Monoclinic Al8Se7S from first principles

Al8Se7S was built from Ga8Se7S (Cm; itself made from GaSe by substitution) by replacing Ga by Al.

Method
Structure relaxed by PBE+D3(BJ) in a DFT program. Also run on that structure: the hybrid HSE06. Relaxed separately: the machine-learned potential MACE-MPA-0+D3(BJ).

Computing times, on virtual CPUs of a shared Intel Xeon (Granite Rapids) server
Method | k-points | One run
PBE+D3(BJ) | 7×4×7 | 3.1 min on 4 CPUs
r2SCAN+D4 | 7×4×7 | 7.1 min on 2 CPUs
HSE06 | 4×3×4 | 26 min on 6 CPUs
MACE-MPA-0+D3(BJ) | n/a | under 1 s on 1 CPU
One run is the wall time to compute the 16-atom cell from scratch, at fixed geometry with those k-points, plus any analysis of its bands, orbitals and charges, which differs between methods.

The HSE06 k-mesh misses a band edge, which was reached by a step of 0.23 eV along the PBE+D3(BJ) bands. The formation energy's elemental references include the S8 molecule.

Structure
The crystal is monoclinic, Cm (No. 8), with a = 33.066 Å, b = 3.709 Å, c = 6.420 Å, β = 101.2°. Its sites are S 2a (0.9279, 0, 0.594); Al 2a (0.0383, 0, 0.037), 2a (0.4592, 0, 0.465), 2a (0.7110, 0, 0.378), 2a (0.7900, 0, 0.457), 2a (0.5383, 0, 0.541), 2a (0.9593, 0, 0.952), 2a (0.2110, 0, 0.877), 2a (0.2900, 0, 0.955); Se 2a (0.5743, 0, 0.242), 2a (0.3267, 0, 0.659), 2a (0.1743, 0, 0.508), 2a (0.4235, 0, 0.090), 2a (0.0752, 0, 0.742), 2a (0.8262, 0, 0.160), 2a (0.6747, 0, 0.008).

Properties
Property | PBE+D3(BJ) | HSE06 | MACE-MPA-0+D3(BJ)
Band gap (eV) | 1.21 | 1.86 | n/a
Formation energy (eV/atom) | −0.687 | n/a | −0.691
Volume per atom (Å³) | 24.14 | n/a | 24.21
Bulk modulus (GPa) | n/a | n/a | 34

In PBE+D3(BJ) the gap is indirect; the valence edge is mainly Se p.

Stability
At 0 K, MACE-MPA-0+D3(BJ) finds no imaginary vibration in a supercell of 64 atoms.